Relaxed structures: WMoO6

A uniaxial stress strained WMoO6 along [010]. Positive strain is tensile. Indices refer to the conventional cell of the ordered crystal (Imma). On the tetragonal axes of the simpler crystal in which Mo and W aren't told apart, [010] is of the type <110>. The atoms and the rest of the lattice relaxed, so that the only stress is the imposed one.

WMoO6 (Imma), unstable to distortion according to a learned potential, relaxed in r2SCAN (VASP):
{"group": "Imma", "cell": {"a": 7.487, "b": 7.487, "c": 8.039}, "sites": [["Mo", "4e", 0, 0.25, 0.5382], ["O", "4a", 0, 0, 0], ["O", "4b", 0, 0, 0.5], ["O", "4e", 0, 0.25, 0.254], ["O", "4e", 0, 0.25, 0.7521], ["O", "8i", 0.2497, 0.25, 0.5017], ["W", "4e", 0, 0.25, 0.0377]]}

WMoO6 (Imma), unstable to distortion according to a learned potential, relaxed in PBEsol (Quantum ESPRESSO):
{"group": "Imma", "cell": {"a": 7.491, "b": 7.492, "c": 7.951}, "sites": [["Mo", "4e", 0, 0.25, 0.5362], ["O", "4a", 0, 0, 0], ["O", "4b", 0, 0, 0.5], ["O", "4e", 0, 0.25, 0.2557], ["O", "4e", 0, 0.25, 0.7536], ["O", "8i", 0.2495, 0.25, 0.5016], ["W", "4e", 0, 0.25, 0.0359]]}

WMoO6 (Imma), +0.5% uniaxial strain along [010], relaxed in r2SCAN (VASP):
{"group": "Imma", "cell": {"a": 7.49, "b": 7.525, "c": 8.016}, "sites": [["Mo", "4e", 0, 0.25, 0.5372], ["O", "4a", 0, 0, 0], ["O", "4b", 0, 0, 0.5], ["O", "4e", 0, 0.25, 0.2536], ["O", "4e", 0, 0.25, 0.7519], ["O", "8i", 0.2496, 0.25, 0.5017], ["W", "4e", 0, 0.25, 0.0366]]}

WMoO6 (Imma), +0.5% uniaxial strain along [010], relaxed in PBEsol (Quantum ESPRESSO):
{"group": "Imma", "cell": {"a": 7.494, "b": 7.529, "c": 7.931}, "sites": [["Mo", "4e", 0, 0.25, 0.5351], ["O", "4a", 0, 0, 0], ["O", "4b", 0, 0, 0.5], ["O", "4e", 0, 0.25, 0.2553], ["O", "4e", 0, 0.25, 0.7533], ["O", "8i", 0.2494, 0.25, 0.5017], ["W", "4e", 0, 0.25, 0.0347]]}

WMoO6 (Imma), +1% uniaxial strain along [010], relaxed in r2SCAN (VASP):
{"group": "Imma", "cell": {"a": 7.493, "b": 7.562, "c": 7.995}, "sites": [["Mo", "4e", 0, 0.25, 0.5363], ["O", "4a", 0, 0, 0], ["O", "4b", 0, 0, 0.5], ["O", "4e", 0, 0.25, 0.2533], ["O", "4e", 0, 0.25, 0.7517], ["O", "8i", 0.2496, 0.25, 0.5018], ["W", "4e", 0, 0.25, 0.0356]]}

WMoO6 (Imma), +1% uniaxial strain along [010], relaxed in PBEsol (Quantum ESPRESSO):
{"group": "Imma", "cell": {"a": 7.498, "b": 7.567, "c": 7.912}, "sites": [["Mo", "4e", 0, 0.25, 0.5341], ["O", "4a", 0, 0, 0], ["O", "4b", 0, 0, 0.5], ["O", "4e", 0, 0.25, 0.255], ["O", "4e", 0, 0.25, 0.7531], ["O", "8i", 0.2494, 0.25, 0.5017], ["W", "4e", 0, 0.25, 0.0336]]}

WMoO6 (Imma), +1.5% uniaxial strain along [010], relaxed in r2SCAN (VASP):
{"group": "Imma", "cell": {"a": 7.496, "b": 7.599, "c": 7.975}, "sites": [["Mo", "4e", 0, 0.25, 0.5354], ["O", "4a", 0, 0, 0], ["O", "4b", 0, 0, 0.5], ["O", "4e", 0, 0.25, 0.253], ["O", "4e", 0, 0.25, 0.7515], ["O", "8i", 0.2496, 0.25, 0.5018], ["W", "4e", 0, 0.25, 0.0346]]}

WMoO6 (Imma), +1.5% uniaxial strain along [010], relaxed in PBEsol (Quantum ESPRESSO):
{"group": "Imma", "cell": {"a": 7.501, "b": 7.604, "c": 7.894}, "sites": [["Mo", "4e", 0, 0.25, 0.5332], ["O", "4a", 0, 0, 0], ["O", "4b", 0, 0, 0.5], ["O", "4e", 0, 0.25, 0.2546], ["O", "4e", 0, 0.25, 0.7528], ["O", "8i", 0.2494, 0.25, 0.5017], ["W", "4e", 0, 0.25, 0.0326]]}

WMoO6 (Imma), +1.5% uniaxial strain along [010], other dimensions held, relaxed in r2SCAN (VASP):
{"group": "Imma", "cell": {"a": 7.487, "b": 7.599, "c": 8.039}, "sites": [["Mo", "4e", 0, 0.25, 0.5364], ["O", "4a", 0, 0, 0], ["O", "4b", 0, 0, 0.5], ["O", "4e", 0, 0.25, 0.2521], ["O", "4e", 0, 0.25, 0.7504], ["O", "8i", 0.2496, 0.25, 0.5018], ["W", "4e", 0, 0.25, 0.0356]]}

WMoO6 (Imma), +1.5% uniaxial strain along [010], other dimensions held, relaxed in PBEsol (Quantum ESPRESSO):
{"group": "Imma", "cell": {"a": 7.491, "b": 7.604, "c": 7.951}, "sites": [["Mo", "4e", 0, 0.25, 0.5342], ["O", "4a", 0, 0, 0], ["O", "4b", 0, 0, 0.5], ["O", "4e", 0, 0.25, 0.2538], ["O", "4e", 0, 0.25, 0.7519], ["O", "8i", 0.2494, 0.25, 0.5017], ["W", "4e", 0, 0.25, 0.0337]]}
